Relaxed structures: Cu7AuIn

In Cu7AuIn, every Au atom was replaced by Ag or Pt. Each began in the structure of Cu7AuIn, and the atoms and the lattice relaxed within its symmetry.

Cu7AuIn (Imm2), relaxed in r2SCAN (VASP):
{"group": "Imm2", "cell": {"a": 3.643, "b": 8.095, "c": 8.097}, "sites": [["Au", "2a", 0, 0, 0.3383], ["Cu", "2a", 0, 0, 0.6641], ["Cu", "4d", 0, 0.315, 0.6695], ["Cu", "4d", 0, 0.3309, 0.3244], ["Cu", "4d", 0, 0.3346, 0.0071], ["In", "2a", 0, 0, 0.9955]]}

Cu7AuIn (Imm2), relaxed in PBEsol (GPAW):
{"group": "Imm2", "cell": {"a": 3.638, "b": 8.06, "c": 8.069}, "sites": [["Au", "2a", 0, 0, 0.6623], ["Cu", "2a", 0, 0, 0.3354], ["Cu", "4d", 0, 0.3162, 0.331], ["Cu", "4d", 0, 0.3316, 0.6749], ["Cu", "4d", 0, 0.3344, 0.9929], ["In", "2a", 0, 0, 0.0046]]}

Cu7AgIn (Imm2), relaxed in PBEsol (GPAW):
{"group": "Imm2", "cell": {"a": 3.633, "b": 8.044, "c": 8.049}, "sites": [["Ag", "2a", 0, 0, 0.662], ["Cu", "2a", 0, 0, 0.3355], ["Cu", "4d", 0, 0.3161, 0.3312], ["Cu", "4d", 0, 0.3311, 0.6751], ["Cu", "4d", 0, 0.3349, 0.9933], ["In", "2a", 0, 0, 0.0031]]}

Cu7PtIn (Imm2), relaxed in PBEsol (GPAW):
{"group": "Imm2", "cell": {"a": 3.729, "b": 7.873, "c": 7.886}, "sites": [["Cu", "2a", 0, 0, 0.3374], ["Cu", "4d", 0, 0.3213, 0.3279], ["Cu", "4d", 0, 0.3305, 0.674], ["Cu", "4d", 0, 0.3378, 0.9965], ["In", "2a", 0, 0, 0.0031], ["Pt", "2a", 0, 0, 0.6627]]}
